Trigonal CdIn2SiO6 from first principles

This crystal was built from MgLa2GeO6 (R3) by replacing Ge by Si, then replacing Mg by Cd, then replacing La by In.

How was it computed?
The geometry is from HSE06 (our DFT code, 420 eV cutoff) under symmetry constraints. Single-point runs followed with G0W0@PBEsol (VASP). Values from r2SCAN (our DFT code) follow a separate relaxation.

Computing times, on virtual CPUs of a shared AMD EPYC server
Method | k-points | One run
HSE06 (our DFT code) | 6×6×6 | 85 s on 2 CPUs
r2SCAN (our DFT code) | 6×6×6 | 39 s on 1 CPU
r2SCAN (our DFT code, second run) | 6×6×6 | 17 s on 1 CPU
sX-LDA (VASP) | 3×3×3 | not given
G0W0@PBEsol (VASP) | 4×4×4 | not given
evGW0@PBEsol (VASP) | 2×2×2 | not given
One run is the wall time to compute the 10-atom cell from scratch, at fixed geometry with those k-points, plus any analysis of its bands, orbitals and charges, which differs between methods.

The G0W0@PBEsol gap is rough, as its basis and k-mesh aren't fully converged.

Where are the atoms?
The crystal is trigonal (R-3). Its primitive cell in fractional coordinates:
a, b, c = 5.433, 5.433, 5.433 Å; α, β, γ = 59.96°, 59.96°, 59.96°
O 0.558 0.8348 0.092
O 0.092 0.558 0.8348
O 0.8348 0.092 0.558
O 0.4032 0.9372 0.6604
O 0.6604 0.4032 0.9372
O 0.9372 0.6604 0.4032
Cd 0.2476 0.2476 0.2476
Si 0.7476 0.7476 0.7476
In 0.9664 0.9664 0.9664
In 0.5288 0.5288 0.5288

Cd has 6 O at 2.30 Å; In has 6 O at 2.09 to 2.34 Å; Si has 6 O at 1.80 Å.

What is known of its stability?
At 0 K, HSE06 finds no imaginary vibration at the zone centre.

What does the calculation predict?
Property | HSE06 | G0W0@PBEsol | r2SCAN
Band gap (eV) | 2.87 | 2.57 | 1.81
Formation energy (eV/atom) | −1.744 | n/a | −1.929
Volume per atom (Å³) | 11.33 | n/a | 11.36
Harmonic-mean electron mass (m_e) | n/a | n/a | 0.235
Harmonic-mean hole mass (m_e) | n/a | n/a | 1.59

In HSE06 the gap is indirect. The self-consistent evGW0@PBEsol in the program VASP gives a band gap of 2.58 eV. Local-orbital AM05 in the program SIESTA disagrees on the band gap, giving 1.08 eV.